Relaxed structures: Ga3AlN2P2

One point defect at a time was put into Ga3AlN2P2: N vacancy (next to 4 Ga); Ga vacancy (site 1 of 3). The perfect cell has 32 atoms. Its lattice was held, and the atoms relaxed.

Ga3AlN2P2 (P3m1), relaxed in PBEsol (VASP):
{"group": "P3m1", "cell": {"a": 3.478, "c": 11.663}, "sites": [["Al", "1a", 0, 0, 0.02], ["Ga", "1a", 0, 0, 0.516], ["Ga", "1c", "2/3", "1/3", 0.2274], ["Ga", "1c", "2/3", "1/3", 0.7293], ["N", "1c", "2/3", "1/3", 0.0586], ["N", "1c", "2/3", "1/3", 0.5613], ["P", "1a", 0, 0, 0.3129], ["P", "1a", 0, 0, 0.8163]]}

A neutral N vacancy (next to 4 Ga) in Ga3AlN2P2 (P3m1), 32-atom cell, relaxed in PBEsol (VASP):
{"group": "P3m1", "cell": {"a": 6.956, "c": 11.663}, "sites": [["Al", "1a", 0, 0, 0.0205], ["Al", "3d", 0.0025, 0.5013, 0.0169], ["Ga", "1a", 0, 0, 0.5182], ["Ga", "1b", "1/3", "2/3", 0.2303], ["Ga", "1b", "1/3", "2/3", 0.6765], ["Ga", "3d", 0.3361, 0.1681, 0.228], ["Ga", "3d", 0.3374, 0.1687, 0.7348], ["Ga", "3d", 0.5078, 0.0155, 0.5239], ["N", "1b", "1/3", "2/3", 0.0615], ["N", "3d", 0.3322, 0.1661, 0.5659], ["N", "3d", 0.3343, 0.1672, 0.0582], ["P", "1a", 0, 0, 0.3131], ["P", "1a", 0, 0, 0.8185], ["P", "3d", 0.0249, 0.5124, 0.8097], ["P", "3d", 0.5003, 0.0005, 0.3184]]}

A neutral Ga vacancy (site 1 of 3) in Ga3AlN2P2 (P3m1), 32-atom cell, relaxed in PBEsol (VASP):
{"group": "P3m1", "cell": {"a": 6.956, "c": 11.663}, "sites": [["Al", "1a", 0, 0, 0.0285], ["Al", "3d", 0.0142, 0.5071, 0.029], ["Ga", "1a", 0, 0, 0.5143], ["Ga", "1b", "1/3", "2/3", 0.7289], ["Ga", "3d", 0.0037, 0.5018, 0.5074], ["Ga", "3d", 0.3358, 0.1679, 0.7249], ["Ga", "3d", 0.344, 0.172, 0.2333], ["N", "1b", "1/3", "2/3", 0.0481], ["N", "1b", "1/3", "2/3", 0.5632], ["N", "3d", 0.3324, 0.1662, 0.064], ["N", "3d", 0.334, 0.167, 0.5579], ["P", "1a", 0, 0, 0.3147], ["P", "1a", 0, 0, 0.8178], ["P", "3d", 0.0709, 0.5354, 0.3052], ["P", "3d", 0.5012, 0.0025, 0.8196]]}
